Relaxed structures: AgGaSe2

In AgGaSe2, every Se atom was replaced by S or Te. Each began in the structure of AgGaSe2, and the atoms and the lattice relaxed within its symmetry.

AgGaS2 (I-42d), relaxed in PBEsol (ABINIT):
{"group": "I-42d", "cell": {"a": 5.657, "c": 10.508}, "sites": [["Ag", "4a", 0, 0, 0], ["Ga", "4b", 0, 0, 0.5], ["S", "8d", 0.2181, 0.75, 0.625]]}
